Computed properties of Ca2SbNbTe6 (P-3m1)

Ca2SbNbTe6 was built from Ba2SbNbSe6 (P-3m1; itself made from BaZrSe3 by substitution) by replacing Se by Te, then replacing Ba by Ca.

Quantum ESPRESSO relaxed the cell in PBEsol, with GBRV 1.5 ultrasoft PBEsol pseudopotentials, cutoffs of 40 Ry for the orbitals and 320 Ry for the density, and Gaussian smearing of 0.1 eV. A copy was also relaxed with the machine-learned potential PET-OMat-S.

Computing times, on virtual CPUs of a shared server
Method | k-points | One run
PBEsol (Quantum ESPRESSO) | 5×5×5 | 2.1 min on 8 CPUs
PET-OMat-S | n/a | under 1 s on 1 CPU
One run is the wall time to compute the 10-atom cell from scratch, at fixed geometry with those k-points, plus any analysis of its bands, orbitals and charges, which differs between methods.

An atom moved by 0.9 Å as the cell relaxed, so its bonds may not be those that it was built with. A machine-learned potential finds that this structure, once disturbed, distorts and gains at least 181 meV per atom.

data_Ca2SbNbTe6
_symmetry_space_group_name_H-M 'P-3m1'
_symmetry_Int_Tables_number 164
_cell_length_a 7.288
_cell_length_b 7.288
_cell_length_c 7.318
_cell_angle_alpha 90
_cell_angle_beta 90
_cell_angle_gamma 120
loop_
_atom_site_label
_atom_site_fract_x
_atom_site_fract_y
_atom_site_fract_z
Te1 0.1769 0.3538 0.2297
Nb1 0 0 0
Sb1 0 0 0.5
Ca1 0.6667 0.3333 0.1293

Nb has 2 Sb at 3.66 and 6 Te at 2.79 Å.

Property | Method and value
Formation energy (eV/atom) | PBEsol gives −0.415, PET-OMat-S gives −0.451
Volume per atom (Å³) | PBEsol gives 33.66, PET-OMat-S gives 36.22

It has no band gap in PBEsol.

At 0 K, PET-OMat-S finds it unstable, with imaginary vibration at the zone centre (down to 106i cm⁻¹).